Relaxed structures: TaVO5

In TaVO5, every O atom was replaced by S or Se. Each began in the structure of TaVO5, and the atoms and the lattice relaxed within its symmetry.

TaVS5 (Cmmm), unstable to distortion according to a learned potential, relaxed in PBEsol (our DFT code):
{"group": "Cmmm", "cell": {"a": 8.939, "b": 11.033, "c": 8.818}, "sites": [["S", "2a", 0, 0, 0], ["S", "2c", 0, 0.5, 0.5], ["S", "4e", 0.25, 0.25, 0], ["S", "4f", 0.25, 0.25, 0.5], ["S", "8n", 0, 0.2537, 0.2577], ["Ta", "4i", 0, 0.2035, 0], ["V", "4j", 0, 0.3046, 0.5]]}

TaVS5 (Cmmm), unstable to distortion according to a learned potential, relaxed in PBE (SIESTA):
{"group": "Cmmm", "cell": {"a": 9.067, "b": 11.025, "c": 8.967}, "sites": [["S", "2a", 0, 0, 0], ["S", "2c", 0, 0.5, 0.5], ["S", "4e", 0.25, 0.25, 0], ["S", "4f", 0.25, 0.25, 0.5], ["S", "8n", 0, 0.255, 0.2553], ["Ta", "4i", 0, 0.2053, 0], ["V", "4j", 0, 0.3028, 0.5]]}

TaVSe5 (Cmmm), unstable to distortion according to a learned potential, relaxed in PBEsol (our DFT code):
{"group": "Cmmm", "cell": {"a": 9.396, "b": 11.639, "c": 9.28}, "sites": [["Se", "2a", 0, 0, 0], ["Se", "2c", 0, 0.5, 0.5], ["Se", "4e", 0.25, 0.25, 0], ["Se", "4f", 0.25, 0.25, 0.5], ["Se", "8n", 0, 0.2532, 0.2573], ["Ta", "4i", 0, 0.2029, 0], ["V", "4j", 0, 0.3049, 0.5]]}

TaVSe5 (Cmmm), unstable to distortion according to a learned potential, relaxed in PBE (SIESTA):
{"group": "Cmmm", "cell": {"a": 9.601, "b": 11.628, "c": 9.513}, "sites": [["Se", "2a", 0, 0, 0], ["Se", "2c", 0, 0.5, 0.5], ["Se", "4e", 0.25, 0.25, 0], ["Se", "4f", 0.25, 0.25, 0.5], ["Se", "8n", 0, 0.2549, 0.2547], ["Ta", "4i", 0, 0.2058, 0], ["V", "4j", 0, 0.302, 0.5]]}
